Relaxed structures: Al4PAs3

In Al4PAs3, one Al atom in 32 (next to 2 As and 2 P) was replaced by Sn or Hg. All runs used one cell of 64 atoms, in which the atoms and the lattice relaxed.

Al4PAs3 (Amm2), relaxed in r2SCAN+D3(BJ):
{"group": "Amm2", "cell": {"a": 3.961, "b": 7.923, "c": 11.203}, "sites": [["Al", "2a", 0, 0, 0.3793], ["Al", "2a", 0, 0, 0.8747], ["Al", "4e", 0.5, 0.2452, 0.623], ["As", "2b", 0.5, 0, 0.0004], ["As", "4d", 0, 0.2494, 0.25], ["P", "2b", 0.5, 0, 0.4998]]}

Sn substituting for Al (next to 2 As and 2 P) in Al4PAs3 (Amm2), 1 in 32, relaxed in r2SCAN:
{"group": "Fmm2", "cell": {"a": 15.947, "b": 15.953, "c": 22.548}, "sites": [["Al", "4a", 0, 0, 0.0623], ["Al", "4a", 0, 0, 0.563], ["Al", "4a", 0, 0, 0.8103], ["Al", "8b", 0.25, 0.25, 0.0604], ["Al", "8b", 0.25, 0.25, 0.3126], ["Al", "8c", 0, 0.2469, 0.8107], ["Al", "8c", 0, 0.2498, 0.0626], ["Al", "8d", 0.2469, 0, 0.8115], ["Al", "8d", 0.2499, 0, 0.5603], ["Al", "16e", 0.1224, 0.1248, 0.6884], ["Al", "16e", 0.1246, 0.1259, 0.187], ["Al", "16e", 0.1273, 0.1249, 0.9386], ["Al", "16e", 0.1281, 0.1276, 0.4402], ["As", "8c", 0, 0.1249, 0.5001], ["As", "8c", 0, 0.125, 0.9998], ["As", "8d", 0.1239, 0, 0.8753], ["As", "8d", 0.1251, 0, 0.1248], ["As", "8d", 0.1254, 0, 0.625], ["As", "8d", 0.1334, 0, 0.3792], ["As", "16e", 0.1248, 0.2497, 0.8749], ["As", "16e", 0.1253, 0.2491, 0.6246], ["As", "16e", 0.2499, 0.1253, 0.7497], ["P", "8c", 0, 0.124, 0.7499], ["P", "8c", 0, 0.1325, 0.2464], ["P", "16e", 0.2492, 0.1252, 0.0005], ["Sn", "4a", 0, 0, 0.3112]]}

Sn substituting for Al (next to 2 As and 2 P) in Al4PAs3 (Amm2), 1 in 32, relaxed in PBEsol:
{"group": "Fmm2", "cell": {"a": 15.93, "b": 15.936, "c": 22.527}, "sites": [["Al", "4a", 0, 0, 0.0622], ["Al", "4a", 0, 0, 0.5631], ["Al", "4a", 0, 0, 0.8102], ["Al", "8b", 0.25, 0.25, 0.0603], ["Al", "8b", 0.25, 0.25, 0.3127], ["Al", "8c", 0, 0.2471, 0.8107], ["Al", "8c", 0, 0.2497, 0.0626], ["Al", "8d", 0.2468, 0, 0.8113], ["Al", "8d", 0.2498, 0, 0.5601], ["Al", "16e", 0.1222, 0.1248, 0.6885], ["Al", "16e", 0.1245, 0.1257, 0.187], ["Al", "16e", 0.1275, 0.1249, 0.9386], ["Al", "16e", 0.1282, 0.1278, 0.4403], ["As", "8c", 0, 0.1248, 0.5001], ["As", "8c", 0, 0.1251, 0.9996], ["As", "8d", 0.1239, 0, 0.8753], ["As", "8d", 0.1252, 0, 0.1246], ["As", "8d", 0.1255, 0, 0.625], ["As", "8d", 0.1335, 0, 0.3793], ["As", "16e", 0.1248, 0.2497, 0.8749], ["As", "16e", 0.1253, 0.2491, 0.6247], ["As", "16e", 0.2498, 0.1254, 0.7496], ["P", "8c", 0, 0.1241, 0.7499], ["P", "8c", 0, 0.132, 0.2465], ["P", "16e", 0.2492, 0.1252, 0.0006], ["Sn", "4a", 0, 0, 0.3116]]}

Sn substituting for Al (next to 2 As and 2 P) in Al4PAs3 (Amm2), 1 in 32, relaxed in r2SCAN+D3(BJ):
{"group": "Fmm2", "cell": {"a": 15.876, "b": 15.883, "c": 22.446}, "sites": [["Al", "4a", 0, 0, 0.0623], ["Al", "4a", 0, 0, 0.563], ["Al", "4a", 0, 0, 0.8103], ["Al", "8b", 0.25, 0.25, 0.0604], ["Al", "8b", 0.25, 0.25, 0.3127], ["Al", "8c", 0, 0.2469, 0.8107], ["Al", "8c", 0, 0.2498, 0.0626], ["Al", "8d", 0.2468, 0, 0.8115], ["Al", "8d", 0.2499, 0, 0.5603], ["Al", "16e", 0.1224, 0.1248, 0.6884], ["Al", "16e", 0.1246, 0.1259, 0.187], ["Al", "16e", 0.1273, 0.1249, 0.9386], ["Al", "16e", 0.1281, 0.1277, 0.4402], ["As", "8c", 0, 0.1249, 0.5001], ["As", "8c", 0, 0.1251, 0.9998], ["As", "8d", 0.1239, 0, 0.8753], ["As", "8d", 0.1251, 0, 0.1248], ["As", "8d", 0.1254, 0, 0.625], ["As", "8d", 0.1334, 0, 0.3793], ["As", "16e", 0.1248, 0.2497, 0.8749], ["As", "16e", 0.1254, 0.2491, 0.6246], ["As", "16e", 0.2499, 0.1253, 0.7497], ["P", "8c", 0, 0.124, 0.7499], ["P", "8c", 0, 0.1325, 0.2464], ["P", "16e", 0.2492, 0.1252, 0.0006], ["Sn", "4a", 0, 0, 0.3112]]}

Hg substituting for Al (next to 2 As and 2 P) in Al4PAs3 (Amm2), 1 in 32, relaxed in r2SCAN:
{"group": "Fmm2", "cell": {"a": 15.919, "b": 15.957, "c": 22.583}, "sites": [["Al", "4a", 0, 0, 0.0629], ["Al", "4a", 0, 0, 0.5626], ["Al", "4a", 0, 0, 0.8099], ["Al", "8b", 0.25, 0.25, 0.0602], ["Al", "8b", 0.25, 0.25, 0.3129], ["Al", "8c", 0, 0.2483, 0.8097], ["Al", "8c", 0, 0.2496, 0.5627], ["Al", "8d", 0.2492, 0, 0.0605], ["Al", "8d", 0.2499, 0, 0.8128], ["Al", "16e", 0.1224, 0.1268, 0.1878], ["Al", "16e", 0.1228, 0.1246, 0.6886], ["Al", "16e", 0.1273, 0.1253, 0.9384], ["Al", "16e", 0.1287, 0.1255, 0.4394], ["As", "8c", 0, 0.1249, 0.4998], ["As", "8c", 0, 0.1251, 0.0001], ["As", "8d", 0.1238, 0, 0.8752], ["As", "8d", 0.1249, 0, 0.1257], ["As", "8d", 0.1256, 0, 0.6249], ["As", "8d", 0.1306, 0, 0.3791], ["As", "16e", 0.1245, 0.2499, 0.3751], ["As", "16e", 0.1259, 0.2487, 0.6244], ["As", "16e", 0.2496, 0.1251, 0.2499], ["Hg", "4a", 0, 0, 0.307], ["P", "8c", 0, 0.1235, 0.7499], ["P", "8c", 0, 0.1335, 0.2465], ["P", "16e", 0.2487, 0.1254, 0.0008]]}

Hg substituting for Al (next to 2 As and 2 P) in Al4PAs3 (Amm2), 1 in 32, relaxed in PBEsol:
{"group": "Fmm2", "cell": {"a": 15.901, "b": 15.939, "c": 22.559}, "sites": [["Al", "4a", 0, 0, 0.0629], ["Al", "4a", 0, 0, 0.5626], ["Al", "4a", 0, 0, 0.8098], ["Al", "8b", 0.25, 0.25, 0.06], ["Al", "8b", 0.25, 0.25, 0.3129], ["Al", "8c", 0, 0.2483, 0.8096], ["Al", "8c", 0, 0.2495, 0.5627], ["Al", "8d", 0.2492, 0, 0.0603], ["Al", "8d", 0.25, 0, 0.3129], ["Al", "16e", 0.1221, 0.1268, 0.1879], ["Al", "16e", 0.1227, 0.1246, 0.6887], ["Al", "16e", 0.1274, 0.1253, 0.9384], ["Al", "16e", 0.1289, 0.1253, 0.4394], ["As", "8c", 0, 0.1249, 0.4997], ["As", "8c", 0, 0.1251, 0], ["As", "8d", 0.1238, 0, 0.8752], ["As", "8d", 0.125, 0, 0.1257], ["As", "8d", 0.1257, 0, 0.6249], ["As", "8d", 0.1295, 0, 0.3786], ["As", "16e", 0.1244, 0.2498, 0.3751], ["As", "16e", 0.126, 0.2486, 0.6244], ["As", "16e", 0.2495, 0.125, 0.2499], ["Hg", "4a", 0, 0, 0.3069], ["P", "8c", 0, 0.1236, 0.75], ["P", "8c", 0, 0.1328, 0.2469], ["P", "16e", 0.2487, 0.1253, 0.0008]]}

Hg substituting for Al (next to 2 As and 2 P) in Al4PAs3 (Amm2), 1 in 32, relaxed in r2SCAN+D3(BJ):
{"group": "Fmm2", "cell": {"a": 15.838, "b": 15.888, "c": 22.493}, "sites": [["Al", "4a", 0, 0, 0.0629], ["Al", "4a", 0, 0, 0.5626], ["Al", "4a", 0, 0, 0.8098], ["Al", "8b", 0.25, 0.25, 0.0602], ["Al", "8b", 0.25, 0.25, 0.3129], ["Al", "8c", 0, 0.2482, 0.8098], ["Al", "8c", 0, 0.2496, 0.5627], ["Al", "8d", 0.2493, 0, 0.0604], ["Al", "8d", 0.25, 0, 0.3126], ["Al", "16e", 0.1224, 0.1267, 0.1878], ["Al", "16e", 0.1228, 0.1247, 0.6886], ["Al", "16e", 0.1273, 0.1253, 0.9384], ["Al", "16e", 0.1286, 0.1256, 0.4394], ["As", "8c", 0, 0.125, 0.4998], ["As", "8c", 0, 0.1251, 0.0001], ["As", "8d", 0.1239, 0, 0.8752], ["As", "8d", 0.125, 0, 0.1257], ["As", "8d", 0.1256, 0, 0.6249], ["As", "8d", 0.1305, 0, 0.3792], ["As", "16e", 0.1245, 0.2499, 0.3751], ["As", "16e", 0.1259, 0.2486, 0.6244], ["As", "16e", 0.2496, 0.1251, 0.2499], ["Hg", "4a", 0, 0, 0.3069], ["P", "8c", 0, 0.1235, 0.75], ["P", "8c", 0, 0.1335, 0.2465], ["P", "16e", 0.2487, 0.1254, 0.0009]]}
